Relaxed structures: TaCoSb

Films of TaCoSb with (110) faces were cut to different thicknesses. Each has the bulk's composition, and bare surfaces. Indices refer to the conventional cell of the ordered crystal (F-43m). The in-plane lattice was held at the bulk's, and all atoms relaxed.

The (110) surface of TaCoSb (F-43m), 4.2 Å film, spin-polarized, relaxed in PBE (VASP):
6
Lattice="5.9666 0 0 0 4.219 0 0 0 15.1095" pbc="T T F"
Sb 0.052 2.11 6.228
Co 4.417 0 6.667
Ta 2.99 2.11 6.706
Ta 0.006 0 8.403
Co 1.433 2.11 8.443
Sb 3.035 0 8.882

The (110) surface of TaCoSb (F-43m), 6.3 Å film, relaxed in PBE (VASP):
9
Lattice="5.9666 0 0 0 4.219 0 0 0 17.219" pbc="T T F"
Sb 0.06 2.11 6.302
Ta 3.017 2.11 6.6
Co 4.418 0 6.67
Sb 2.919 0 8.61
Ta 5.924 0 8.61
Co 1.523 2.11 8.61
Co 4.418 0 10.549
Ta 3.017 2.11 10.619
Sb 0.06 2.11 10.917

The (110) surface of TaCoSb (F-43m), 8.4 Å film, relaxed in PBE (VASP):
12
Lattice="5.9666 0 0 0 4.219 0 0 0 19.3285" pbc="T T F"
Sb 0.048 2.11 6.243
Ta 3.007 2.11 6.625
Co 4.418 0 6.702
Ta 0.008 0 8.519
Co 1.498 2.11 8.592
Sb 2.955 0 8.684
Sb 5.938 2.11 10.645
Co 4.481 0 10.736
Ta 2.991 2.11 10.809
Co 1.435 2.11 12.627
Ta 0.024 0 12.703
Sb 3.031 0 13.086

The (110) surface of TaCoSb (F-43m), 10.5 Å film, relaxed in PBE (VASP):
15
Lattice="5.9666 0 0 0 4.219 0 0 0 21.438" pbc="T T F"
Sb 0.062 2.11 6.258
Ta 3.023 2.11 6.629
Co 4.429 0 6.697
Ta 5.957 0 8.539
Sb 2.942 0 8.64
Co 1.494 2.11 8.625
Co 4.451 0 10.719
Ta 3 2.11 10.719
Sb 5.956 2.11 10.719
Sb 2.942 0 12.798
Co 1.494 2.11 12.813
Ta 5.957 0 12.899
Co 4.429 0 14.741
Ta 3.023 2.11 14.809
Sb 0.062 2.11 15.18
